Relaxed structures: Co3Ni2Si10

Biaxial strain was applied to Co3Ni2Si10 in the (11-20) plane. Positive strain is tensile. Indices refer to the conventional cell of the ordered crystal (R-3m). On the cubic axes of the simpler crystal in which Co and Ni aren't told apart, (11-20) is of the type {110}. The atoms and the rest of the lattice relaxed, so that the only stress is the imposed one.

Co3Ni2Si10 (R-3m), relaxed in PBE (VASP):
{"group": "R-3m", "cell": {"a": 3.798, "c": 46.718}, "sites": [["Co", "3b", 0, 0, 0.5], ["Co", "6c", 0, 0, 0.0999], ["Ni", "6c", 0, 0, 0.3002], ["Si", "6c", 0, 0, 0.0514], ["Si", "6c", 0, 0, 0.15], ["Si", "6c", 0, 0, 0.2485], ["Si", "6c", 0, 0, 0.3503], ["Si", "6c", 0, 0, 0.4507]]}

Co3Ni2Si10 (R-3m), -0.8% biaxial strain in the (11-20) plane, relaxed in PBE (VASP):
{"group": "C2/m", "cell": {"a": 6.526, "b": 3.822, "c": 15.6, "beta": 98.02}, "sites": [["Co", "2d", 0, 0.5, 0.5], ["Co", "4i", 0.1003, 0, 0.2996], ["Ni", "4i", 0.2003, 0.5, 0.0995], ["Si", "4i", 0.048, 0.5, 0.6483], ["Si", "4i", 0.0528, 0, 0.1539], ["Si", "4i", 0.1488, 0, 0.4505], ["Si", "4i", 0.1506, 0.5, 0.9488], ["Si", "4i", 0.2493, 0, 0.7452]]}

Co3Ni2Si10 (R-3m), -1.6% biaxial strain in the (11-20) plane, relaxed in PBE (VASP):
{"group": "C2/m", "cell": {"a": 6.474, "b": 3.845, "c": 15.475, "beta": 98.02}, "sites": [["Co", "2d", 0, 0.5, 0.5], ["Co", "4i", 0.1006, 0, 0.2997], ["Ni", "4i", 0.2006, 0.5, 0.0996], ["Si", "4i", 0.0468, 0.5, 0.6488], ["Si", "4i", 0.0541, 0, 0.1535], ["Si", "4i", 0.1478, 0, 0.4508], ["Si", "4i", 0.1515, 0.5, 0.9485], ["Si", "4i", 0.2498, 0.5, 0.255]]}

Co3Ni2Si10 (R-3m), -2.4% biaxial strain in the (11-20) plane, relaxed in PBE (VASP):
{"group": "C2/m", "cell": {"a": 6.421, "b": 3.869, "c": 15.349, "beta": 98.02}, "sites": [["Co", "2d", 0, 0.5, 0.5], ["Co", "4i", 0.1009, 0, 0.2997], ["Ni", "4i", 0.2008, 0.5, 0.0996], ["Si", "4i", 0.0457, 0.5, 0.6492], ["Si", "4i", 0.0552, 0, 0.1532], ["Si", "4i", 0.1468, 0, 0.4512], ["Si", "4i", 0.1526, 0.5, 0.9482], ["Si", "4i", 0.249, 0.5, 0.2552]]}

Co3Ni2Si10 (R-3m), -2.4% biaxial strain in the (11-20) plane, other dimensions held, relaxed in PBE (VASP):
{"group": "C2/m", "cell": {"a": 6.421, "b": 3.798, "c": 15.349, "beta": 98.02}, "sites": [["Co", "2d", 0, 0.5, 0.5], ["Co", "4i", 0.1005, 0, 0.2996], ["Ni", "4i", 0.2004, 0.5, 0.0995], ["Si", "4i", 0.0471, 0.5, 0.6488], ["Si", "4i", 0.0537, 0, 0.1535], ["Si", "4i", 0.148, 0, 0.4507], ["Si", "4i", 0.1514, 0.5, 0.9486], ["Si", "4i", 0.2499, 0.5, 0.2547]]}
